Crystal record: BiSb3Se6 (R3m)

This crystal was derived from BiSb3Te6 (R3m) by replacing Te by Se.

The geometry is from PBE+D3(BJ) (VASP, 450 eV cutoff) under symmetry constraints.

Computing times, on virtual CPUs of a shared server
Method | k-points | One run
PBE+D3(BJ) (VASP) | 7×7×7 | 3.1 min on 2 CPUs
r2SCAN+rVV10 (VASP) | 7×7×7 | 26 min on 2 CPUs
One run is the wall time to compute the 10-atom cell from scratch, at fixed geometry with those k-points, plus any analysis of its bands, orbitals and charges, which differs between methods.

data_BiSb3Se6
_symmetry_space_group_name_H-M 'R3m'
_symmetry_Int_Tables_number 160
_cell_length_a 4.054
_cell_length_b 4.054
_cell_length_c 56.282
_cell_angle_alpha 90
_cell_angle_beta 90
_cell_angle_gamma 120
loop_
_atom_site_label
_atom_site_fract_x
_atom_site_fract_y
_atom_site_fract_z
Sb1 0 0 0.3002
Sb2 0 0 0.6991
Sb3 0 0 0.201
Se1 0 0 0.3933
Se2 0 0 0.8951
Se3 0 0 0.1043
Se4 0 0 0.606
Se5 0 0 0.9996
Se6 0 0 0.5015
Bi1 0 0 0.8

Bi has 6 Se at 2.85 to 3.05 Å; Sb has 6 Se at 2.80 to 2.98 Å.

At 0 K, local-orbital LDA in the program CP2K finds no imaginary vibration at the zone centre.

Property | PBE+D3(BJ)
Formation energy (eV/atom) | −0.303
Volume per atom (Å³) | 26.71

It has no band gap in PBE+D3(BJ).